Relaxed structures: SrC2

Biaxial strain was applied to SrC2 in the (001) plane. Positive strain is tensile. The atoms and the rest of the lattice relaxed, so that the only stress is the imposed one.

SrC2 (I4/mmm), relaxed in LAK (VASP):
{"group": "I4/mmm", "cell": {"a": 4.124, "c": 6.834}, "sites": [["C", "4e", 0, 0, 0.408], ["Sr", "2a", 0, 0, 0]]}

SrC2 (I4/mmm), relaxed in PBEsol+D3(BJ) (SIESTA):
{"group": "I4/mmm", "cell": {"a": 4.018, "c": 6.753}, "sites": [["C", "4e", 0, 0, 0.4044], ["Sr", "2a", 0, 0, 0]]}

SrC2 (I4/mmm), -1.5% biaxial strain in the (001) plane, relaxed in HSE06 (VASP):
{"group": "I4/mmm", "cell": {"a": 4.049, "c": 6.813}, "sites": [["C", "4e", 0, 0, 0.4082], ["Sr", "2a", 0, 0, 0]]}

SrC2 (I4/mmm), -1.5% biaxial strain in the (001) plane, relaxed in PBEsol (Quantum ESPRESSO):
{"group": "I4/mmm", "cell": {"a": 3.987, "c": 6.757}, "sites": [["C", "4e", 0, 0, 0.4066], ["Sr", "2a", 0, 0, 0]]}

SrC2 (I4/mmm), -1.5% biaxial strain in the (001) plane, relaxed in r2SCAN (VASP):
{"group": "I4/mmm", "cell": {"a": 4.043, "c": 6.83}, "sites": [["C", "4e", 0, 0, 0.4082], ["Sr", "2a", 0, 0, 0]]}

SrC2 (I4/mmm), -1.5% biaxial strain in the (001) plane, relaxed in LAK (VASP):
{"group": "I4/mmm", "cell": {"a": 4.062, "c": 6.853}, "sites": [["C", "4e", 0, 0, 0.4083], ["Sr", "2a", 0, 0, 0]]}

SrC2 (I4/mmm), -1.5% biaxial strain in the (001) plane, relaxed in PBEsol+D3(BJ) (SIESTA):
{"group": "I4/mmm", "cell": {"a": 3.957, "c": 6.768}, "sites": [["C", "4e", 0, 0, 0.4046], ["Sr", "2a", 0, 0, 0]]}

SrC2 (I4/mmm), -3% biaxial strain in the (001) plane, relaxed in HSE06 (VASP):
{"group": "I4/mmm", "cell": {"a": 3.988, "c": 6.833}, "sites": [["C", "4e", 0, 0, 0.4085], ["Sr", "2a", 0, 0, 0]]}

SrC2 (I4/mmm), -3% biaxial strain in the (001) plane, relaxed in PBEsol (Quantum ESPRESSO):
{"group": "I4/mmm", "cell": {"a": 3.927, "c": 6.773}, "sites": [["C", "4e", 0, 0, 0.4068], ["Sr", "2a", 0, 0, 0]]}

SrC2 (I4/mmm), -3% biaxial strain in the (001) plane, relaxed in r2SCAN (VASP):
{"group": "I4/mmm", "cell": {"a": 3.981, "c": 6.848}, "sites": [["C", "4e", 0, 0, 0.4084], ["Sr", "2a", 0, 0, 0]]}

SrC2 (I4/mmm), -3% biaxial strain in the (001) plane, relaxed in LAK (VASP):
{"group": "I4/mmm", "cell": {"a": 4.0, "c": 6.873}, "sites": [["C", "4e", 0, 0, 0.4086], ["Sr", "2a", 0, 0, 0]]}

SrC2 (I4/mmm), -3% biaxial strain in the (001) plane, relaxed in PBEsol+D3(BJ) (SIESTA):
{"group": "I4/mmm", "cell": {"a": 3.897, "c": 6.782}, "sites": [["C", "4e", 0, 0, 0.4049], ["Sr", "2a", 0, 0, 0]]}

SrC2 (I4/mmm), -4.5% biaxial strain in the (001) plane, relaxed in HSE06 (VASP):
{"group": "I4/mmm", "cell": {"a": 3.926, "c": 6.853}, "sites": [["C", "4e", 0, 0, 0.4088], ["Sr", "2a", 0, 0, 0]]}

SrC2 (I4/mmm), -4.5% biaxial strain in the (001) plane, relaxed in PBEsol (Quantum ESPRESSO):
{"group": "I4/mmm", "cell": {"a": 3.866, "c": 6.79}, "sites": [["C", "4e", 0, 0, 0.4071], ["Sr", "2a", 0, 0, 0]]}

SrC2 (I4/mmm), -4.5% biaxial strain in the (001) plane, relaxed in r2SCAN (VASP):
{"group": "I4/mmm", "cell": {"a": 3.92, "c": 6.867}, "sites": [["C", "4e", 0, 0, 0.4087], ["Sr", "2a", 0, 0, 0]]}

SrC2 (I4/mmm), -4.5% biaxial strain in the (001) plane, relaxed in LAK (VASP):
{"group": "I4/mmm", "cell": {"a": 3.938, "c": 6.894}, "sites": [["C", "4e", 0, 0, 0.4089], ["Sr", "2a", 0, 0, 0]]}

SrC2 (I4/mmm), -4.5% biaxial strain in the (001) plane, relaxed in PBEsol+D3(BJ) (SIESTA):
{"group": "I4/mmm", "cell": {"a": 3.837, "c": 6.796}, "sites": [["C", "4e", 0, 0, 0.4051], ["Sr", "2a", 0, 0, 0]]}

SrC2 (I4/mmm), -4.5% biaxial strain in the (001) plane, other dimensions held, relaxed in HSE06 (VASP):
{"group": "I4/mmm", "cell": {"a": 3.926, "c": 6.794}, "sites": [["C", "4e", 0, 0, 0.4081], ["Sr", "2a", 0, 0, 0]]}

SrC2 (I4/mmm), -4.5% biaxial strain in the (001) plane, other dimensions held, relaxed in PBEsol (Quantum ESPRESSO):
{"group": "I4/mmm", "cell": {"a": 3.866, "c": 6.741}, "sites": [["C", "4e", 0, 0, 0.4065], ["Sr", "2a", 0, 0, 0]]}

SrC2 (I4/mmm), -4.5% biaxial strain in the (001) plane, other dimensions held, relaxed in r2SCAN (VASP):
{"group": "I4/mmm", "cell": {"a": 3.92, "c": 6.812}, "sites": [["C", "4e", 0, 0, 0.4081], ["Sr", "2a", 0, 0, 0]]}

SrC2 (I4/mmm), -4.5% biaxial strain in the (001) plane, other dimensions held, relaxed in LAK (VASP):
{"group": "I4/mmm", "cell": {"a": 3.938, "c": 6.834}, "sites": [["C", "4e", 0, 0, 0.4082], ["Sr", "2a", 0, 0, 0]]}

SrC2 (I4/mmm), -4.5% biaxial strain in the (001) plane, other dimensions held, relaxed in PBEsol+D3(BJ) (SIESTA):
{"group": "I4/mmm", "cell": {"a": 3.837, "c": 6.753}, "sites": [["C", "4e", 0, 0, 0.4046], ["Sr", "2a", 0, 0, 0]]}
